Crystal record: CaYPd4Ga2 (P-6m2)

CaYPd4Ga2 was built from CaYPd4In2 (P-6m2) by replacing In by Ga.

How was it computed?
We optimised the atoms and lattice with plane-wave r2SCAN in our DFT code, keeping the symmetry. For comparison we relaxed it with PBEsol (our DFT code) and the machine-learned potential MACE-MPA-0.

Computing times, on virtual CPUs of a shared AMD EPYC server
Method | k-points | One run
r2SCAN (our DFT code) | 9×9×4 | 75 s on 1 CPU
PBEsol (our DFT code) | 9×9×4 | 44 s on 1 CPU
SCAN (VASP) | 9×9×4 | not given
TM (VASP) | 9×9×4 | not given
HSE06 (our DFT code) | 7×7×3 | 60 s on 4 CPUs
MACE-MPA-0 | n/a | under 1 s on 1 CPU
One run is the wall time to compute the 8-atom cell from scratch, at fixed geometry with those k-points, plus any analysis of its bands, orbitals and charges, which differs between methods.

The resistivity is only the part that phonons cause in a perfect, ordered crystal, by the Boltzmann equation with harmonic phonons and no thermal expansion. In tests, half of 74 compounds measured 1.1 to 2 times r2SCAN's value, or 1.2 to 2.1 times PBEsol's, in part from their defects. A quarter measured more, carbides often several times as much, and a few about a third less than was computed. The mean over directions is the inverse of the mean conductivity, and is near a polycrystal's value.

Where are the atoms?
Hexagonal, P-6m2 (No. 187), with a = 4.355 Å, c = 9.224 Å
Ca 1e (2/3, 1/3, 0)
Y 1b (0, 0, 1/2)
Pd 2i (2/3, 1/3, 0.331), 2g (0, 0, 0.184)
Ga 2h (1/3, 2/3, 0.253)

What does the calculation predict?
Property | Method and value
Formation energy (eV/atom) | r2SCAN gives −0.842, PBEsol gives −0.810, MACE-MPA-0 gives −0.822
Volume per atom (Å³) | r2SCAN gives 18.94, PBEsol gives 18.46, MACE-MPA-0 gives 19.58
Resistivity from phonons at 300 K (mean over directions), in μΩ cm | r2SCAN gives 15.5, PBEsol gives 15.1
Bulk modulus (GPa) | PBEsol gives 89, MACE-MPA-0 gives 72

It has no band gap in r2SCAN. It has none in HSE06 either.

What is known of its stability?
At 0 K, r2SCAN finds no imaginary vibration in a supercell of 144 atoms.